Relaxed structures: In2SnS

Films of In2SnS with (110) faces were cut to different thicknesses. Each has the bulk's composition, and bare surfaces. Indices refer to the conventional cell of the ordered crystal (I-42d). The in-plane lattice was held at the bulk's, and all atoms relaxed.

In2SnS (I-42d), relaxed in r2SCAN+D3(BJ)-ATM:
{"group": "I-42d", "cell": {"a": 6.204, "c": 12.741}, "sites": [["In", "8d", 0.2333, 0.75, 0.625], ["S", "4b", 0, 0, 0.5], ["Sn", "4a", 0, 0, 0]]}

The (110) surface of In2SnS (I-42d), 4.4 Å film, relaxed in r2SCAN:
8
Lattice="7.7675 -0.0331 0 -2.7363 7.2697 0 0 0 15.3619" pbc="T T F"
Sn 6.207 3.575 5.788
S 3.623 0.22 7.084
In -1.258 6.077 7.16
In 4.116 2.776 7.554
In 0.232 2.792 7.808
In 2.625 6.061 8.202
S 7.507 0.203 8.277
Sn 2.324 3.591 9.574

The (110) surface of In2SnS (I-42d), 4.4 Å film, relaxed in PBEsol:
8
Lattice="7.7075 -0.0124 0 -2.696 7.2207 0 0 0 15.3619" pbc="T T F"
Sn 6.162 3.57 5.781
S 3.599 0.234 7.058
In -1.228 6.033 7.173
In 4.09 2.772 7.558
In 0.237 2.778 7.804
In 2.626 6.027 8.189
S 7.453 0.227 8.304
Sn 2.308 3.576 9.581

The (110) surface of In2SnS (I-42d), 4.4 Å film, relaxed in r2SCAN+D3(BJ)-ATM:
8
Lattice="7.735 -0.0355 0 -2.7273 7.2384 0 0 0 15.3619" pbc="T T F"
Sn 6.179 3.552 5.779
S 3.614 0.217 7.067
In -1.258 6.051 7.151
In 4.096 2.767 7.553
In 0.229 2.784 7.809
In 2.61 6.033 8.211
S 7.481 0.2 8.295
Sn 2.312 3.57 9.583

The (110) surface of In2SnS (I-42d), 6.6 Å film, relaxed in r2SCAN:
12
Lattice="7.7675 -0.0331 0 -2.7363 7.2697 0 0 0 17.5598" pbc="T T F"
Sn 6.468 3.333 5.752
In 3.987 2.641 6.916
S 3.652 0.067 7.009
In -1.281 6.012 6.998
In -0.306 2.782 8.436
S 7.657 0.044 8.78
Sn 2.277 3.784 8.78
In 2.317 6.555 9.124
In 3.945 2.579 10.644
S 6.24 3.79 10.551
In -1.05 6.344 10.562
Sn 4.16 0.013 11.808

The (110) surface of In2SnS (I-42d), 6.6 Å film, relaxed in PBEsol:
12
Lattice="7.7075 -0.0124 0 -2.696 7.2207 0 0 0 17.5598" pbc="T T F"
Sn -1.244 3.364 5.814
S 3.705 0.155 6.912
In 3.973 2.72 6.977
In -1.126 5.976 7.075
In -0.388 2.735 8.514
S 7.62 0.049 8.78
Sn 2.17 3.838 8.78
In 2.313 6.619 9.046
In -0.982 6.183 10.484
In 3.846 2.536 10.582
S 6.157 3.681 10.648
Sn 1.425 7.202 11.746

The (110) surface of In2SnS (I-42d), 6.6 Å film, relaxed in r2SCAN+D3(BJ)-ATM:
12
Lattice="7.735 -0.0355 0 -2.7273 7.2384 0 0 0 17.5598" pbc="T T F"
Sn 6.447 3.313 5.747
In 3.97 2.637 6.915
S 3.642 0.066 7.01
In -1.28 5.983 6.998
In -0.312 2.769 8.434
S 7.625 0.041 8.78
Sn 2.263 3.769 8.78
In 2.303 6.531 9.126
S 6.214 3.766 10.55
In 3.919 2.563 10.645
In -1.046 6.319 10.562
Sn 4.148 0.006 11.813

The (110) surface of In2SnS (I-42d), 8.8 Å film, relaxed in r2SCAN:
16
Lattice="7.7675 -0.0331 0 -2.7363 7.2697 0 0 0 19.7577" pbc="T T F"
Sn -1.166 3.429 6.02
S 3.712 0.118 6.61
In 4.08 2.619 7.025
In -1.136 6.057 7.22
In 2.354 6.544 8.645
In -0.255 2.761 8.678
S 7.658 0.024 8.774
Sn 2.361 3.776 8.844
Sn 3.729 0.141 10.913
S 6.29 3.659 10.984
In 3.722 2.909 11.113
In -1.623 6.396 11.08
In 0.232 2.422 12.538
In 2.712 6.254 12.733
S 2.344 3.753 13.148
Sn -2.534 7.064 13.738

The (110) surface of In2SnS (I-42d), 8.8 Å film, relaxed in PBEsol:
16
Lattice="7.7075 -0.0124 0 -2.696 7.2207 0 0 0 19.7577" pbc="T T F"
Sn -1.127 3.375 6.107
S 3.69 0.163 6.554
In 4.057 2.625 7.14
In -1.014 5.984 7.313
In 2.338 6.561 8.592
S 7.586 0.019 8.752
In -0.288 2.703 8.764
Sn 2.298 3.799 8.915
Sn 3.646 0.189 10.843
S 6.238 3.629 11.006
In -1.636 6.314 10.993
In 3.686 2.951 11.166
In 0.334 2.374 12.445
In 2.709 6.236 12.618
S 2.342 3.773 13.204
Sn -2.475 6.985 13.651

The (110) surface of In2SnS (I-42d), 8.8 Å film, relaxed in r2SCAN+D3(BJ)-ATM:
16
Lattice="7.735 -0.0355 0 -2.7273 7.2384 0 0 0 19.7577" pbc="T T F"
Sn -1.153 3.403 6.027
S 3.698 0.119 6.603
In 4.062 2.615 7.039
In -1.128 6.022 7.226
In 2.339 6.522 8.639
In -0.261 2.747 8.687
S 7.627 0.017 8.776
Sn 2.344 3.764 8.856
Sn 3.708 0.145 10.902
S 6.264 3.637 10.982
In 3.703 2.903 11.119
In -1.625 6.366 11.07
In 0.235 2.403 12.531
In 2.699 6.234 12.719
S 2.334 3.738 13.155
Sn -2.517 7.023 13.731
